Tetragonal CrNbS2O10 from first principles

The starting structure is that of VSO5 (P4/n), with V replaced by equal parts of Cr and Nb in one ordered arrangement.

The geometry is from PBEsol (VASP, 520 eV cutoff) under symmetry constraints. Single-point runs followed with r2SCAN (VASP). Values from the machine-learned potential SevenNet-0 follow a separate relaxation.

Computing times, on virtual CPUs of a shared server
Method | k-points | One run
PBEsol (VASP) | 5×5×9 | 3.7 min on 4 CPUs
r2SCAN (VASP) | 5×5×9 | 5.9 min on 12 CPUs
SevenNet-0 | n/a | under 1 s on 1 CPU
One run is the wall time to compute the 14-atom cell from scratch, at fixed geometry with those k-points, plus any analysis of its bands, orbitals and charges, which differs between methods.

PBEsol often misses the gap of magnetic compounds like this one. The formation energy's elemental references include the S8 molecule. The spins were started parallel, and another order may lie lower. The k-mesh alone can make changes of about 3% in the density of states, so its trend here is hardly resolved.

Property | Method and value
Formation energy (eV/atom) | PBEsol gives −1.734
Spin moment per atom (μB) | PBEsol gives 0.19, r2SCAN gives 0.16
Volume per atom (Å³) | PBEsol gives 11.32, SevenNet-0 gives 12.01
Bulk modulus (GPa) | SevenNet-0 gives 40

It has no band gap in PBEsol, and the states at the Fermi level are mainly Cr d and Nb d. Local-orbital PBE in the program CP2K has no result, as it didn't converge within the allowed steps.

At 0 K, SevenNet-0 finds no imaginary vibration in a supercell of 28 atoms.

The crystal is tetragonal (P4). Its primitive cell in POSCAR format:
CrNbS2O10
1.0
6.4385 0 0
0 0 -6.4385
0 3.8236 0
O S Cr Nb
10 2 1 1
Direct
0.3128 0.9833 0.2749
0.9833 0.6872 0.2749
0 0 0.7817
0.5 0.5 0.2177
0.0167 0.3128 0.2749
0.6872 0.0167 0.2749
0.8141 0.4836 0.7225
0.4836 0.1859 0.7225
0.5164 0.8141 0.7225
0.1859 0.5164 0.7225
0 0.5 0.489
0.5 0 0.489
0 0 0.3167
0.5 0.5 0.7165